Relaxed structures: H4GaNF4

In H4GaNF4, every Ga atom was replaced by Al, Sc or In. Each began in the structure of H4GaNF4, and the atoms and the lattice relaxed within its symmetry.

H4GaNF4 (I4/mcm), unstable to distortion according to a learned potential, relaxed in PBE+D3(BJ) (VASP):
{"group": "I4/mcm", "cell": {"a": 5.321, "c": 12.822}, "sites": [["F", "8f", 0, 0, 0.1453], ["F", "8h", 0.1827, 0.3173, 0.5], ["Ga", "4c", 0, 0, 0], ["H", "16l", 0.1107, 0.3893, 0.2971], ["N", "4b", 0, 0.5, 0.25]]}

H4GaNF4 (I4/mcm), unstable to distortion according to a learned potential, relaxed in LDA (CP2K):
{"group": "I4/mcm", "cell": {"a": 5.177, "c": 12.438}, "sites": [["F", "8f", 0, 0, 0.1474], ["F", "8h", 0.1763, 0.3237, 0.5], ["Ga", "4c", 0, 0, 0], ["H", "16l", 0.1148, 0.3852, 0.299], ["N", "4b", 0, 0.5, 0.25]]}

H4AlNF4 (I4/mcm), unstable to distortion according to a learned potential, relaxed in PBE+D3(BJ) (VASP):
{"group": "I4/mcm", "cell": {"a": 5.11, "c": 12.771}, "sites": [["Al", "4c", 0, 0, 0], ["F", "8f", 0, 0, 0.1397], ["F", "8h", 0.1991, 0.3009, 0.5], ["H", "16l", 0.115, 0.385, 0.2975], ["N", "4b", 0, 0.5, 0.25]]}

H4AlNF4 (I4/mcm), unstable to distortion according to a learned potential, relaxed in LDA (CP2K):
{"group": "I4/mcm", "cell": {"a": 4.985, "c": 12.374}, "sites": [["Al", "4c", 0, 0, 0], ["F", "8f", 0, 0, 0.1417], ["F", "8h", 0.1922, 0.3078, 0.5], ["H", "16l", 0.1189, 0.3811, 0.2995], ["N", "4b", 0, 0.5, 0.25]]}

H4ScNF4 (I4/mcm), unstable to distortion according to a learned potential, relaxed in LDA (CP2K):
{"group": "I4/mcm", "cell": {"a": 5.358, "c": 12.991}, "sites": [["F", "8f", 0, 0, 0.1503], ["F", "8h", 0.1703, 0.3297, 0.5], ["H", "16l", 0.1115, 0.3885, 0.2965], ["N", "4b", 0, 0.5, 0.25], ["Sc", "4c", 0, 0, 0]]}

H4InNF4 (I4/mcm), unstable to distortion according to a learned potential, relaxed in LDA (CP2K):
{"group": "I4/mcm", "cell": {"a": 5.527, "c": 13.083}, "sites": [["F", "8f", 0, 0, 0.1545], ["F", "8h", 0.161, 0.339, 0.5], ["H", "16l", 0.1082, 0.3918, 0.2961], ["In", "4c", 0, 0, 0], ["N", "4b", 0, 0.5, 0.25]]}

H4InNF4 (I4/mcm), held on the lattice of H4GaNF4, relaxed in PBE+D3(BJ) (VASP):
{"group": "I4/mcm", "cell": {"a": 5.321, "c": 12.822}, "sites": [["F", "8f", 0, 0, 0.1579], ["F", "8h", 0.1504, 0.3496, 0.5], ["H", "16l", 0.1115, 0.3885, 0.2962], ["In", "4c", 0, 0, 0], ["N", "4b", 0, 0.5, 0.25]]}

H4InNF4 (I4/mcm), held on the lattice of H4GaNF4, relaxed in LDA (CP2K):
{"group": "I4/mcm", "cell": {"a": 5.177, "c": 12.439}, "sites": [["F", "8f", 0, 0, 0.1599], ["F", "8h", 0.1465, 0.3535, 0.5], ["H", "16l", 0.1157, 0.3843, 0.298], ["In", "4c", 0, 0, 0], ["N", "4b", 0, 0.5, 0.25]]}
